Relaxed structures: TiNb2C2

In TiNb2C2, one Ti atom in 6 was replaced by Zr or Ag. All runs used one cell of 30 atoms, in which the atoms and the lattice relaxed.

TiNb2C2 (C2/c), relaxed in PBEsol:
{"group": "C2/c", "cell": {"a": 5.331, "b": 9.359, "c": 5.338, "beta": 108.94}, "sites": [["C", "8f", 0.2455, 0.0829, 0.0017], ["Nb", "4e", 0, 0.2485, 0.75], ["Nb", "4e", 0, 0.43, 0.25], ["Ti", "4e", 0, 0.0689, 0.25]]}

TiNb2C2 (C2/c), relaxed in r2SCAN+SOC:
{"group": "C2/c", "cell": {"a": 5.372, "b": 9.429, "c": 5.378, "beta": 108.99}, "sites": [["C", "8f", 0.2457, 0.0828, 0.0015], ["Nb", "4e", 0, 0.2482, 0.75], ["Nb", "4e", 0, 0.4308, 0.25], ["Ti", "4e", 0, 0.0683, 0.25]]}

TiNb2C2 (C2/c), relaxed in HISS:
{"group": "C2/c", "cell": {"a": 5.306, "b": 9.402, "c": 5.309, "beta": 108.38}, "sites": [["C", "8f", 0.2443, 0.0833, 0.0012], ["Nb", "4e", 0, 0.2483, 0.75], ["Nb", "4e", 0, 0.4327, 0.25], ["Ti", "4e", 0, 0.0662, 0.25]]}

TiNb2C2 (C2/c), relaxed in HSE06:
{"group": "C2/c", "cell": {"a": 5.326, "b": 9.42, "c": 5.329, "beta": 108.47}, "sites": [["C", "8f", 0.2448, 0.0834, 0.0012], ["Nb", "4e", 0, 0.2483, 0.75], ["Nb", "4e", 0, 0.4325, 0.25], ["Ti", "4e", 0, 0.0666, 0.25]]}

Zr substituting for Ti in TiNb2C2 (C2/c), 1 in 6, relaxed in r2SCAN:
30
Lattice="-0.9347 -4.7175 -5.1063 -0.9347 4.7175 -5.1063 7.1887 0 -5.1549" pbc="T T T"
Ti 4.881 -0.66 -14.073
C 5.76 0.774 -12.803
Nb 3.915 -2.342 -11.478
Nb 1.29 -0.654 -11.506
Ti 3.996 0.628 -11.525
C 4.867 -3.945 -10.207
C -0.524 -0.793 -10.191
C 4.872 -0.776 -10.24
C 2.218 0.785 -10.247
Ti 3.103 -0.618 -8.964
Nb 5.81 0.658 -8.986
Nb 3.103 2.329 -8.964
Nb 5.739 -2.373 -8.924
Nb 0.396 0.658 -8.943
C 1.334 -0.776 -7.688
C 3.988 0.785 -7.681
C 4.038 3.916 -7.693
Nb 2.29 -2.342 -6.451
Zr -0.491 -3.907 -6.387
Nb -0.491 -0.658 -6.387
Nb 4.916 -0.654 -6.423
Ti 2.21 0.628 -6.404
Nb -0.491 2.386 -6.387
C 3.103 -0.801 -5.129
C 0.446 0.774 -5.126
Ti 1.325 -0.66 -3.856
Nb 4.038 0.597 -3.858
Nb 1.402 2.345 -3.898
C -0.459 -0.793 -2.583
C 2.274 0.772 -2.615

Zr substituting for Ti in TiNb2C2 (C2/c), 1 in 6, relaxed in PBEsol:
30
Lattice="-0.9304 -4.6815 -5.0692 -0.9304 4.6815 -5.0692 7.1306 0 -5.113" pbc="T T T"
Ti 4.835 -0.659 -13.965
C 5.709 0.772 -12.706
Nb 3.886 -2.327 -11.396
Nb 1.274 -0.656 -11.422
Ti 3.957 0.63 -11.437
C 4.829 -0.773 -10.164
C 2.195 0.778 -10.171
C 4.826 -3.914 -10.132
C -0.527 -0.788 -10.117
Nb 5.696 -2.353 -8.861
Ti 3.074 -0.624 -8.897
Nb 0.39 0.658 -8.876
Nb 5.759 0.658 -8.917
Nb 3.074 2.315 -8.897
C 1.319 -0.773 -7.629
C 3.953 0.778 -7.622
C 4.003 3.888 -7.636
Nb 2.262 -2.327 -6.398
Nb 4.875 -0.656 -6.371
Ti 2.191 0.63 -6.356
Zr -0.491 -3.882 -6.34
Nb -0.491 -0.656 -6.34
Nb -0.491 2.364 -6.34
C 3.075 -0.793 -5.088
C 0.439 0.772 -5.087
Nb 1.382 2.328 -3.863
Ti 1.313 -0.659 -3.828
Nb 4.004 0.607 -3.827
C -0.456 -0.788 -2.563
C 2.252 0.768 -2.592

Zr substituting for Ti in TiNb2C2 (C2/c), 1 in 6, relaxed in r2SCAN+SOC:
30
Lattice="-0.935 -4.7182 -5.1059 -0.935 4.7182 -5.1059 7.1873 0 -5.1539" pbc="T T T"
Ti 4.879 -0.66 -14.072
C 5.758 0.775 -12.801
Nb 3.913 -2.342 -11.477
Nb 1.289 -0.654 -11.505
Ti 3.994 0.628 -11.524
C 4.865 -3.946 -10.207
C -0.525 -0.793 -10.19
C 4.87 -0.777 -10.239
C 2.217 0.785 -10.246
Ti 3.102 -0.618 -8.963
Nb 5.808 0.658 -8.985
Nb 3.102 2.329 -8.963
Nb 5.737 -2.373 -8.922
Nb 0.395 0.658 -8.942
C 1.333 -0.777 -7.688
C 3.987 0.785 -7.68
C 4.037 3.917 -7.692
Nb 2.291 -2.342 -6.45
Zr -0.492 -3.908 -6.386
Nb -0.492 -0.658 -6.386
Nb 4.915 -0.654 -6.422
Ti 2.209 0.628 -6.403
Nb -0.492 2.387 -6.386
C 3.102 -0.802 -5.129
C 0.445 0.775 -5.126
Ti 1.325 -0.66 -3.855
Nb 4.037 0.598 -3.857
Nb 1.402 2.345 -3.898
C -0.459 -0.793 -2.583
C 2.273 0.772 -2.614

Zr substituting for Ti in TiNb2C2 (C2/c), 1 in 6, relaxed in HISS:
30
Lattice="-0.9476 -4.7092 -5.0624 -0.9476 4.7092 -5.0624 7.0686 0 -5.0705" pbc="T T T"
Ti 4.751 -0.645 -13.919
C 5.614 0.769 -12.653
Nb 1.212 -0.63 -11.387
Ti 3.889 0.601 -11.398
Nb 3.77 -2.339 -11.319
C 4.757 -3.935 -10.079
C -0.573 -0.792 -10.093
C 4.751 -0.778 -10.116
C 2.143 0.793 -10.141
Ti 3.018 -0.588 -8.864
Nb 0.345 0.644 -8.854
Nb 5.691 0.644 -8.873
Nb 3.018 2.327 -8.864
Nb 5.58 -2.369 -8.783
C 1.285 -0.778 -7.611
C 3.892 0.793 -7.587
C 3.952 3.899 -7.596
Nb 2.266 -2.339 -6.409
Zr -0.517 -3.899 -6.329
Nb -0.517 -0.656 -6.329
Nb 4.823 -0.63 -6.341
Ti 2.146 0.601 -6.33
Nb -0.517 2.386 -6.329
C 3.031 -0.81 -5.069
C 0.422 0.769 -5.075
Nb 1.403 2.341 -3.882
Ti 1.285 -0.645 -3.809
Nb 3.965 0.574 -3.802
C -0.46 -0.792 -2.564
C 2.226 0.774 -2.586

Zr substituting for Ti in TiNb2C2 (C2/c), 1 in 6, relaxed in HSE06:
30
Lattice="-0.9465 -4.7134 -5.0771 -0.9465 4.7134 -5.0771 7.1022 0 -5.0931" pbc="T T T"
Ti 4.784 -0.65 -13.965
C 5.651 0.772 -12.697
Nb 3.805 -2.341 -11.364
Nb 1.228 -0.634 -11.425
Ti 3.915 0.606 -11.436
C 4.783 -0.78 -10.153
C 2.16 0.793 -10.174
C 4.786 -3.937 -10.117
C -0.564 -0.793 -10.127
Ti 3.039 -0.595 -8.894
Nb 0.355 0.649 -8.883
Nb 5.723 0.649 -8.905
Nb 3.039 2.329 -8.894
Nb 5.62 -2.371 -8.822
C 1.295 -0.78 -7.636
C 3.918 0.793 -7.615
C 3.974 3.904 -7.624
Nb 2.272 -2.341 -6.424
Nb 4.849 -0.634 -6.364
Ti 2.162 0.606 -6.352
Zr -0.512 -3.904 -6.348
Nb -0.512 -0.656 -6.348
Nb -0.512 2.387 -6.348
C 3.05 -0.81 -5.087
C 0.426 0.772 -5.091
Nb 1.404 2.343 -3.89
Ti 1.294 -0.65 -3.824
Nb 3.985 0.577 -3.817
C -0.46 -0.793 -2.569
C 2.238 0.776 -2.594

Ag substituting for Ti in TiNb2C2 (C2/c), 1 in 6, relaxed in r2SCAN:
30
Lattice="-0.916 -4.7309 -5.1009 -0.916 4.7309 -5.1009 7.1619 0 -5.1709" pbc="T T T"
Ti 4.886 -0.662 -14.129
C 5.765 0.779 -12.828
Nb 1.252 -0.654 -11.52
Ti 3.985 0.626 -11.538
C 4.872 -0.796 -10.27
C 4.852 -3.936 -10.224
C 2.217 0.767 -10.237
C -0.46 -0.862 -10.137
Nb 5.779 -2.425 -9.026
Ti 3.109 -0.652 -8.967
Nb 0.403 0.602 -8.962
Nb 5.815 0.602 -8.972
Nb 3.109 2.346 -8.967
C 6.679 -0.862 -7.798
C 1.366 -3.936 -7.711
C 1.346 -0.796 -7.664
C 4.001 0.767 -7.698
C 4.024 3.927 -7.701
Ag -0.472 -3.617 -6.382
Nb 2.232 -2.357 -6.398
Nb 4.967 -0.654 -6.415
Nb -0.472 -0.621 -6.382
Ti 2.233 0.626 -6.397
Nb -0.472 2.424 -6.382
Nb 4.903 2.374 -6.436
C 3.11 -0.804 -5.133
C 0.453 0.779 -5.107
Nb 4.025 0.64 -3.866
Ti 1.332 -0.662 -3.805
Nb 1.355 2.306 -3.808

Ag substituting for Ti in TiNb2C2 (C2/c), 1 in 6, relaxed in PBEsol:
30
Lattice="-0.9096 -4.6881 -5.0588 -0.9096 4.6881 -5.0588 7.1071 0 -5.1273" pbc="T T T"
Ti 4.844 -0.662 -14.003
C 5.719 0.772 -12.719
Nb 1.252 -0.657 -11.423
Ti 3.957 0.636 -11.438
C 4.835 -0.787 -10.182
C 2.203 0.76 -10.154
C 4.824 -3.898 -10.144
C -0.464 -0.841 -10.061
Nb 5.749 -2.394 -8.954
Ti 3.085 -0.66 -8.893
Nb 0.402 0.614 -8.885
Nb 5.767 0.614 -8.901
Nb 3.085 2.327 -8.893
C 6.633 -0.841 -7.724
C 1.345 -3.898 -7.642
C 1.334 -0.787 -7.604
C 3.966 0.76 -7.632
C 3.995 3.898 -7.639
Nb 4.917 -0.657 -6.362
Nb 4.875 2.352 -6.387
Ag -0.469 -3.651 -6.329
Nb 2.204 -2.336 -6.34
Nb -0.469 -0.636 -6.329
Ti 2.213 0.636 -6.348
Nb -0.469 2.385 -6.329
C 3.084 -0.79 -5.088
C 0.45 0.772 -5.067
Ti 1.325 -0.662 -3.783
Nb 3.994 0.652 -3.834
Nb 1.33 2.294 -3.773

Ag substituting for Ti in TiNb2C2 (C2/c), 1 in 6, relaxed in r2SCAN+SOC:
30
Lattice="-0.9166 -4.7304 -5.1012 -0.9166 4.7304 -5.1012 7.1616 0 -5.1702" pbc="T T T"
Ti 4.885 -0.663 -14.129
C 5.764 0.779 -12.828
Nb 1.25 -0.654 -11.52
Ti 3.984 0.626 -11.538
C 4.871 -0.796 -10.27
C 4.851 -3.936 -10.223
C 2.216 0.767 -10.237
C -0.462 -0.861 -10.138
Nb 5.778 -2.424 -9.026
Ti 3.108 -0.652 -8.967
Nb 0.402 0.602 -8.962
Nb 5.814 0.602 -8.972
Nb 3.108 2.346 -8.967
C 6.678 -0.861 -7.797
C 1.365 -3.936 -7.711
C 1.345 -0.796 -7.665
C 4.001 0.767 -7.697
C 4.023 3.927 -7.701
Ag -0.473 -3.617 -6.382
Nb 2.231 -2.357 -6.399
Nb 4.966 -0.654 -6.415
Nb -0.473 -0.622 -6.382
Ti 2.232 0.626 -6.397
Nb -0.473 2.423 -6.382
Nb 4.902 2.374 -6.435
C 3.11 -0.804 -5.133
C 0.453 0.779 -5.107
Nb 4.025 0.64 -3.866
Ti 1.332 -0.663 -3.805
Nb 1.355 2.306 -3.808

Ag substituting for Ti in TiNb2C2 (C2/c), 1 in 6, relaxed in HISS:
30
Lattice="-0.9156 -4.713 -5.0592 -0.9156 4.713 -5.0592 7.0806 0 -5.1145" pbc="T T T"
Ti 4.815 -0.642 -14.008
C 5.679 0.779 -12.712
Nb 1.209 -0.636 -11.419
Ti 3.923 0.6 -11.439
C 4.798 -0.795 -10.179
C 4.782 -3.917 -10.125
C 2.181 0.769 -10.144
C -0.472 -0.868 -10.042
Nb 5.687 -2.417 -8.94
Ti 3.062 -0.625 -8.886
Nb 0.383 0.586 -8.886
Nb 5.741 0.586 -8.886
Nb 3.062 2.339 -8.886
C 6.596 -0.868 -7.729
C 1.342 -3.917 -7.647
C 1.326 -0.795 -7.593
C 3.944 0.769 -7.628
C 3.972 3.905 -7.626
Nb 4.915 -0.636 -6.353
Nb 4.834 2.361 -6.364
Ag -0.478 -3.601 -6.329
Nb 2.206 -2.352 -6.349
Nb -0.478 -0.606 -6.329
Ti 2.202 0.6 -6.333
Nb -0.478 2.421 -6.329
C 3.068 -0.808 -5.087
C 0.445 0.779 -5.06
Ti 1.309 -0.642 -3.764
Nb 3.978 0.624 -3.827
Nb 1.352 2.296 -3.773

Ag substituting for Ti in TiNb2C2 (C2/c), 1 in 6, relaxed in HSE06:
30
Lattice="-0.915 -4.7184 -5.0713 -0.915 4.7184 -5.0713 7.1099 0 -5.1329" pbc="T T T"
Ti 4.841 -0.648 -14.045
C 5.712 0.78 -12.747
Ti 3.946 0.61 -11.468
Nb 1.227 -0.642 -11.449
C 4.809 -3.921 -10.156
C 4.826 -0.797 -10.207
C 2.195 0.769 -10.172
C -0.468 -0.866 -10.072
Nb 5.723 -2.418 -8.968
Ti 3.08 -0.637 -8.911
Nb 0.392 0.592 -8.909
Nb 5.768 0.592 -8.912
Nb 3.08 2.341 -8.911
C 1.351 -3.921 -7.665
C 6.628 -0.866 -7.75
C 1.334 -0.797 -7.615
C 3.965 0.769 -7.649
C 3.991 3.911 -7.649
Nb 2.214 -2.353 -6.363
Nb 4.933 -0.642 -6.372
Ti 2.213 0.61 -6.353
Nb 4.861 2.365 -6.387
Ag -0.475 -3.613 -6.344
Nb -0.475 -0.611 -6.344
Nb -0.475 2.418 -6.344
C 3.084 -0.807 -5.101
C 0.448 0.78 -5.074
Ti 1.319 -0.648 -3.777
Nb 3.995 0.63 -3.839
Nb 1.352 2.3 -3.782
